Relaxed structures: InN

In InN, one In atom in 16 was replaced by Mn or Zr. All runs used one cell of 32 atoms, in which the atoms and the lattice relaxed.

Mn substituting for In in InN (Fm-3m), 1 in 16, spin-polarized, relaxed in PBE (VASP):
{"group": "Im-3m", "cell": {"a": 9.373}, "sites": [["In", "6b", 0, 0, 0.5], ["In", "24h", 0, 0.2482, 0.2482], ["Mn", "2a", 0, 0, 0], ["N", "8c", 0.25, 0.25, 0.25], ["N", "12d", 0, 0.25, 0.5], ["N", "12e", 0, 0, 0.2409]]}

Zr substituting for In in InN (Fm-3m), 1 in 16, relaxed in PBE (VASP):
{"group": "Im-3m", "cell": {"a": 9.445}, "sites": [["In", "6b", 0, 0, 0.5], ["In", "24h", 0, 0.2507, 0.2507], ["N", "8c", 0.25, 0.25, 0.25], ["N", "12d", 0, 0.25, 0.5], ["N", "12e", 0, 0, 0.2423], ["Zr", "2a", 0, 0, 0]]}
